Relaxed structures: LaPdZn

In LaPdZn, a fraction x of the Zn atoms was replaced by Sn. Every composition used one cell of 12 atoms with 4 of these sites, and the atoms and the lattice relaxed.

LaPdZn (Pnma), relaxed in HSEsol:
{"group": "Pnma", "cell": {"a": 7.174, "b": 4.298, "c": 8.205}, "sites": [["La", "4c", 0.0466, 0.25, 0.8082], ["Pd", "4c", 0.2396, 0.75, 0.6115], ["Zn", "4c", 0.1371, 0.25, 0.4339]]}

La4Pd4Zn3Sn (Pm), relaxed in PBEsol:
{"group": "Pm", "cell": {"a": 7.091, "b": 4.503, "c": 8.036, "beta": 90.65}, "sites": [["La", "1a", 0.033, 0, 0.8039], ["La", "1a", 0.5349, 0, 0.6806], ["La", "1b", 0.4587, 0.5, 0.3148], ["La", "1b", 0.9741, 0.5, 0.1972], ["Pd", "1a", 0.2689, 0, 0.1096], ["Pd", "1a", 0.7739, 0, 0.3984], ["Pd", "1b", 0.229, 0.5, 0.6091], ["Pd", "1b", 0.731, 0.5, 0.8864], ["Sn", "1a", 0.6518, 0, 0.0687], ["Zn", "1a", 0.15, 0, 0.4335], ["Zn", "1b", 0.3463, 0.5, 0.9285], ["Zn", "1b", 0.8483, 0.5, 0.5693]]}

La4Pd4Zn3Sn (Pm), relaxed in HSE06:
{"group": "Pm", "cell": {"a": 7.22, "b": 4.569, "c": 8.15, "beta": 90.47}, "sites": [["La", "1a", 0.0379, 0, 0.8073], ["La", "1a", 0.5431, 0, 0.6792], ["La", "1b", 0.4536, 0.5, 0.3139], ["La", "1b", 0.9652, 0.5, 0.1954], ["Pd", "1a", 0.2681, 0, 0.1105], ["Pd", "1a", 0.7697, 0, 0.3949], ["Pd", "1b", 0.2342, 0.5, 0.6108], ["Pd", "1b", 0.7327, 0.5, 0.888], ["Sn", "1a", 0.6465, 0, 0.0672], ["Zn", "1a", 0.1446, 0, 0.4353], ["Zn", "1b", 0.3503, 0.5, 0.9288], ["Zn", "1b", 0.8542, 0.5, 0.5688]]}

La2Pd2ZnSn (Pmc21), relaxed in PBEsol:
{"group": "Pmc2_1", "cell": {"a": 4.559, "b": 8.039, "c": 7.261}, "sites": [["La", "2a", 0, 0.0592, 0.5285], ["La", "2b", 0.5, 0.4403, 0.472], ["Pd", "2a", 0, 0.3465, 0.7784], ["Pd", "2b", 0.5, 0.1419, 0.2295], ["Sn", "2a", 0, 0.3239, 0.1562], ["Zn", "2b", 0.5, 0.1751, 0.8353]]}

La2Pd2ZnSn (Pmc21), relaxed in HSE06:
{"group": "Pmc2_1", "cell": {"a": 4.626, "b": 8.117, "c": 7.401}, "sites": [["La", "2a", 0, 0.0599, 0.5323], ["La", "2b", 0.5, 0.4434, 0.4671], ["Pd", "2a", 0, 0.3463, 0.7794], ["Pd", "2b", 0.5, 0.145, 0.2325], ["Sn", "2a", 0, 0.324, 0.1547], ["Zn", "2b", 0.5, 0.1736, 0.834]]}

La2Pd2ZnSn (Pmc21), relaxed in HSEsol:
{"group": "Pmc2_1", "cell": {"a": 4.577, "b": 8.036, "c": 7.288}, "sites": [["La", "2a", 0, 0.0636, 0.5362], ["La", "2b", 0.5, 0.4407, 0.4656], ["Pd", "2a", 0, 0.3492, 0.7758], ["Pd", "2b", 0.5, 0.1425, 0.232], ["Sn", "2a", 0, 0.3218, 0.1505], ["Zn", "2b", 0.5, 0.1752, 0.8399]]}

La4Pd4ZnSn3 (Pm), relaxed in PBEsol:
{"group": "Pm", "cell": {"a": 7.469, "b": 4.671, "c": 7.897, "beta": 92.68}, "sites": [["La", "1a", 0.4645, 0, 0.6912], ["La", "1a", 0.9879, 0, 0.8047], ["La", "1b", 0.0247, 0.5, 0.1963], ["La", "1b", 0.5265, 0.5, 0.3103], ["Pd", "1a", 0.2041, 0, 0.4136], ["Pd", "1a", 0.7057, 0, 0.0902], ["Pd", "1b", 0.2877, 0.5, 0.9039], ["Pd", "1b", 0.7898, 0.5, 0.5904], ["Sn", "1a", 0.3289, 0, 0.0872], ["Sn", "1a", 0.8311, 0, 0.4186], ["Sn", "1b", 0.6771, 0.5, 0.9137], ["Zn", "1b", 0.1721, 0.5, 0.5798]]}

La4Pd4ZnSn3 (Pm), relaxed in HSE06:
{"group": "Pm", "cell": {"a": 7.609, "b": 4.742, "c": 7.966, "beta": 94.03}, "sites": [["La", "1a", 0.4623, 0, 0.6958], ["La", "1a", 0.9822, 0, 0.8075], ["La", "1b", 0.0246, 0.5, 0.1965], ["La", "1b", 0.5342, 0.5, 0.3021], ["Pd", "1a", 0.2023, 0, 0.4133], ["Pd", "1a", 0.7022, 0, 0.0878], ["Pd", "1b", 0.2903, 0.5, 0.9083], ["Pd", "1b", 0.7895, 0.5, 0.5877], ["Sn", "1a", 0.3254, 0, 0.0901], ["Sn", "1a", 0.8335, 0, 0.4181], ["Sn", "1b", 0.6803, 0.5, 0.9098], ["Zn", "1b", 0.1732, 0.5, 0.5828]]}

LaPdSn (Pnma), relaxed in r2SCAN:
{"group": "Pnma", "cell": {"a": 7.704, "b": 4.782, "c": 8.006}, "sites": [["La", "4c", 0.0159, 0.25, 0.7982], ["Pd", "4c", 0.1979, 0.75, 0.5834], ["Sn", "4c", 0.186, 0.25, 0.412]]}

LaPdSn (Pnma), relaxed in PBEsol:
{"group": "Pnma", "cell": {"a": 7.571, "b": 4.731, "c": 7.916}, "sites": [["La", "4c", 0.0167, 0.25, 0.8023], ["Pd", "4c", 0.1997, 0.75, 0.5851], ["Sn", "4c", 0.1814, 0.25, 0.4129]]}

LaPdSn (Pnma), relaxed in HSE06:
{"group": "Pnma", "cell": {"a": 7.665, "b": 4.774, "c": 8.027}, "sites": [["La", "4c", 0.0148, 0.25, 0.7974], ["Pd", "4c", 0.1985, 0.75, 0.5835], ["Sn", "4c", 0.1855, 0.25, 0.4128]]}

LaPdSn (Pnma), relaxed in HSEsol:
{"group": "Pnma", "cell": {"a": 7.591, "b": 4.732, "c": 7.922}, "sites": [["La", "4c", 0.0156, 0.25, 0.7999], ["Pd", "4c", 0.1981, 0.75, 0.5839], ["Sn", "4c", 0.1831, 0.25, 0.4127]]}
